Monoclinic Ga5N2PSb2 from first principles

Ga5N2PSb2 was derived from Ga5N2PAs2 (Cm; itself made from GaAs by substitution) by replacing As by Sb.

Method
Structure relaxed by PBE in the program VASP. Relaxed separately: the machine-learned potential SevenNet-l3i5.

Computing times, on virtual CPUs of a shared server
Method | k-points | One run
PBE (VASP) | 8×6×8 | 2.9 min on 12 CPUs
LAK (VASP) | 8×6×8 | 16 min on 12 CPUs
SevenNet-l3i5 | n/a | under 1 s on 1 CPU
One run is the wall time to compute the 10-atom cell from scratch, at fixed geometry with those k-points, plus any analysis of its bands, orbitals and charges, which differs between methods.

The density of states is a broadened average over interpolated bands, and can be 20% or more from the value at the Fermi level itself. The formation energy's elemental references include orthorhombic P.

Structure
The crystal is monoclinic (Cm). Its primitive cell in extended XYZ format, in Å:
10
Lattice="0 3.733 0 -1.4941 0 5.3345 9.8544 -1.8665 -0.0649" pbc="T T T"
N 5.022 0 2.839
N 1.561 0 1.936
P 7.644 1.866 0.687
Ga 0.216 0 0.474
Ga 1.18 1.866 2.852
Ga 3.517 0 1.491
Ga 4.998 1.866 3.889
Ga 6.793 0 1.919
Sb 8.634 0 3.874
Sb 2.61 1.866 5.055

Properties
Formation energy (eV/atom): PBE gives −0.036, SevenNet-l3i5 gives 0.012
Volume per atom (Å³): PBE gives 19.59, SevenNet-l3i5 gives 19.25
Bulk modulus (GPa): SevenNet-l3i5 gives 56
Density of states within 0.4 eV of E_F (states/eV per atom): PBE gives 0.16

It has no band gap in PBE.

Stability
At 0 K, SevenNet-l3i5 finds a vibration that is very soft or unstable.